Relaxed structures: Nb3S4

In Nb3S4, one Nb atom in 12 was replaced by Co, Pd or Pt. All runs used one cell of 28 atoms, in which the atoms and the lattice relaxed.

Co substituting for Nb in Nb3S4 (P63/m), 1 in 12, spin-polarized, relaxed in r2SCAN:
28
Lattice="0 0 6.8077 4.7981 8.3384 0 -4.8169 8.3493 0" pbc="T T T"
S -0.008 5.514 0.851
S 1.746 8.865 0.851
Nb -0.682 9.301 0.851
S -2.874 10.768 0.851
Nb 1.903 11.495 0.851
Nb -1.238 12.641 0.851
S 1.128 13.847 0.851
Nb 1.254 4.052 2.548
S 2.877 5.942 2.531
Nb 0.677 7.371 2.453
S -1.136 2.883 2.555
Nb -1.937 5.233 2.588
S -1.703 7.886 2.556
S -0.027 11.124 2.571
S 0.009 5.574 4.255
S 1.579 8.805 4.255
Co -0.704 9.065 4.255
S -2.855 10.782 4.255
Nb 1.905 11.488 4.255
Nb -1.268 12.673 4.255
S 1.086 13.825 4.255
Nb -1.937 5.233 5.922
S -0.027 11.124 5.939
S -1.136 2.883 5.955
Nb 1.254 4.052 5.962
S 2.877 5.942 5.978
S -1.703 7.886 5.953
Nb 0.677 7.371 6.056

Co substituting for Nb in Nb3S4 (P63/m), 1 in 12, spin-polarized, relaxed in PBEsol:
28
Lattice="0 0 6.6799 4.748 8.2433 0 -4.782 8.263 0" pbc="T T T"
S -0.016 5.464 0.835
S 1.718 8.763 0.835
Nb -0.7 9.221 0.835
S -2.85 10.646 0.835
Nb 1.84 11.349 0.835
Nb -1.207 12.498 0.835
S 1.097 13.697 0.835
S -1.122 2.869 2.501
Nb 1.215 4.012 2.506
Nb -1.897 5.22 2.549
S 2.836 5.881 2.488
Nb 0.671 7.274 2.453
S -1.713 7.798 2.525
S -0.045 10.993 2.535
S 0.011 5.51 4.175
S 1.557 8.76 4.175
Co -0.68 8.871 4.175
S -2.815 10.656 4.175
Nb 1.86 11.352 4.175
Nb -1.233 12.53 4.175
S 1.051 13.677 4.175
S -1.122 2.869 5.849
Nb 1.215 4.012 5.844
Nb -1.897 5.22 5.801
S -1.713 7.798 5.825
S -0.045 10.993 5.815
S 2.836 5.881 5.862
Nb 0.671 7.274 5.897

Pd substituting for Nb in Nb3S4 (P63/m), 1 in 12, relaxed in r2SCAN:
28
Lattice="0 0 6.8177 4.8051 8.4368 0 -4.8153 8.443 0" pbc="T T T"
S 0.016 5.589 0.852
S 1.72 8.979 0.852
Nb -0.72 9.358 0.852
S -2.866 10.931 0.852
Nb 1.903 11.669 0.852
Nb -1.226 12.812 0.852
S 1.143 14 0.852
Nb 1.256 4.137 2.55
S 2.886 6.016 2.534
Nb 0.694 7.455 2.475
S -1.746 7.885 2.465
S -0.016 11.293 2.534
S -1.136 2.943 2.558
Nb -1.92 5.297 2.594
S 0.022 5.65 4.261
S 1.695 8.881 4.261
Pd -0.729 8.998 4.261
S -2.885 10.983 4.261
Nb 1.902 11.626 4.261
Nb -1.254 12.83 4.261
S 1.099 13.961 4.261
Nb -1.92 5.297 5.928
S -1.136 2.943 5.964
Nb 1.256 4.137 5.973
S 2.886 6.016 5.988
Nb 0.694 7.455 6.048
S -0.016 11.293 5.988
S -1.746 7.885 6.057

Pd substituting for Nb in Nb3S4 (P63/m), 1 in 12, relaxed in PBEsol:
28
Lattice="0 0 6.7065 4.7481 8.3414 0 -4.7749 8.357 0" pbc="T T T"
S 0.003 5.534 0.838
S 1.696 8.884 0.838
Nb -0.725 9.307 0.838
S -2.841 10.805 0.838
Nb 1.854 11.508 0.838
Nb -1.196 12.663 0.838
S 1.109 13.834 0.838
Nb 0.678 7.357 2.446
S -1.755 7.796 2.412
S -1.11 2.913 2.513
Nb 1.217 4.096 2.504
Nb -1.876 5.268 2.545
S 2.847 5.955 2.492
S -0.031 11.156 2.511
S 0.023 5.593 4.192
S 1.651 8.82 4.192
Pd -0.77 8.916 4.192
S -2.84 10.854 4.192
Nb 1.865 11.477 4.192
Nb -1.22 12.695 4.192
S 1.077 13.804 4.192
Nb -1.876 5.268 5.838
S -1.11 2.913 5.87
Nb 1.217 4.096 5.879
S 2.847 5.955 5.892
Nb 0.678 7.357 5.938
S -0.031 11.156 5.872
S -1.755 7.796 5.971

Pt substituting for Nb in Nb3S4 (P63/m), 1 in 12, relaxed in r2SCAN:
28
Lattice="0 0 6.8091 4.8235 8.4977 0 -4.7909 8.4784 0" pbc="T T T"
S 0.027 5.619 0.851
S 1.748 9.03 0.851
Nb -0.696 9.411 0.851
S -2.819 10.995 0.851
Nb 1.937 11.752 0.851
Nb -1.193 12.891 0.851
S 1.173 14.081 0.851
S -1.77 7.926 2.448
Nb 1.276 4.16 2.547
S 2.884 6.061 2.532
Nb 0.708 7.501 2.45
S 0.025 11.376 2.525
S -1.117 2.96 2.555
Nb -1.904 5.314 2.581
S 0.038 5.669 4.256
Pt -0.691 8.922 4.256
S 1.675 8.97 4.256
S -2.813 11.048 4.256
Nb 1.941 11.716 4.256
Nb -1.212 12.913 4.256
S 1.141 14.053 4.256
Nb -1.904 5.314 5.93
S -1.117 2.96 5.957
Nb 1.276 4.16 5.964
S 2.884 6.061 5.98
S 0.025 11.376 5.987
Nb 0.708 7.501 6.061
S -1.77 7.926 6.063

Pt substituting for Nb in Nb3S4 (P63/m), 1 in 12, relaxed in PBEsol:
28
Lattice="0 0 6.7039 4.7766 8.3954 0 -4.7377 8.3727 0" pbc="T T T"
S 0.031 5.552 0.838
S 1.729 8.918 0.838
Nb -0.693 9.341 0.838
S -2.779 10.851 0.838
Nb 1.914 11.572 0.838
Nb -1.141 12.722 0.838
S 1.157 13.892 0.838
Nb 0.692 7.392 2.434
S -1.772 7.815 2.386
S -1.079 2.917 2.514
Nb 1.248 4.115 2.509
Nb -1.85 5.272 2.527
S 2.855 5.997 2.492
S 0.032 11.221 2.501
S 0.043 5.607 4.19
Pt -0.775 8.849 4.19
S 1.614 8.901 4.19
S -2.727 10.897 4.19
Nb 1.926 11.551 4.19
Nb -1.151 12.762 4.19
S 1.145 13.878 4.19
S -1.079 2.917 5.865
Nb 1.248 4.115 5.871
Nb -1.85 5.272 5.853
S 2.855 5.997 5.887
Nb 0.692 7.392 5.946
S 0.032 11.221 5.879
S -1.772 7.815 5.994
